Relaxed structures: CdMnTe2

The crystal structure of CdMnTe2 was changed from P-3m1 to R3m, P4/mmm or I-42d. The composition was held, and the atoms and the lattice relaxed within each structure's symmetry.

CdMnTe2 (P4/mmm), spin-polarized, not the ground state, relaxed in PBE (VASP):
{"group": "P4/mmm", "cell": {"a": 4.222, "c": 6.018}, "sites": [["Cd", "1a", 0, 0, 0], ["Mn", "1d", 0.5, 0.5, 0.5], ["Te", "1b", 0, 0, 0.5], ["Te", "1c", 0.5, 0.5, 0]]}
